Computed properties of Sb3GaSeS3Te2 (Cm)

Sb3GaSeS3Te2 was built from Sb3GaSe4Te2 (Cm; itself made from Sb2Se2Te by substitution) by replacing 75% of the Se by S in an ordered pattern.

We optimised the atoms and lattice with plane-wave r2SCAN+D3(BJ) in VASP, keeping the symmetry. We then ran the hybrid HSE06 (VASP) on the result.

Computing times, on virtual CPUs of a shared Intel Xeon server
Method | k-points | One run
r2SCAN+D3(BJ) (VASP) | 7×4×7 | 3.7 min on 4 CPUs
HSE06 (VASP) | 4×2×4 | 5.7 min on 12 CPUs
One run is the wall time to compute the 10-atom cell from scratch, at fixed geometry with those k-points, plus any analysis of its bands, orbitals and charges, which differs between methods.

Spin-orbit coupling is left out of the properties listed below, though the crystal holds Te. The formation energy's elemental references include the S8 molecule.

The crystal is monoclinic (Cm). Its primitive cell in JSON:
{"lattice_angstrom": [[0.0, 3.9405, 0.0], [-0.7886, 0.0, 7.2228], [9.4012, -1.9703, -0.0194]], "species": ["Ga", "Se", "S", "S", "S", "Sb", "Sb", "Sb", "Te", "Te"], "fractional": [[0.5926, 0.218, 0.1853], [0.0131, 0.0425, 0.0262], [0.3436, 0.0861, 0.6872], [0.5078, 0.45, 0.0156], [0.8378, 0.6487, 0.6756], [0.9188, 0.2882, 0.8375], [0.4077, 0.8041, 0.8154], [0.1015, 0.6939, 0.203], [0.182, 0.3827, 0.364], [0.6824, 0.9148, 0.3649]]}

Band gap (eV): r2SCAN+D3(BJ) gives 0.52, HSE06 gives 0.80
Formation energy (eV/atom): r2SCAN+D3(BJ) gives −0.283
Volume per atom (Å³): r2SCAN+D3(BJ) gives 26.75
Harmonic-mean electron mass (m_e): r2SCAN+D3(BJ) gives 0.296

In r2SCAN+D3(BJ) the gap is indirect. Local-orbital vdW-DF-C09 in the program SIESTA disagrees on the band gap, giving 0.21 eV. Rev-vdW-DF2 in the program VASP disagrees on the band gap, giving 0.27 eV.

Its r2SCAN+D3(BJ) energy of mixing from Sb3GaSe4Te2 and Sb3GaS4Te2 in the Cm structure is +13 meV/atom.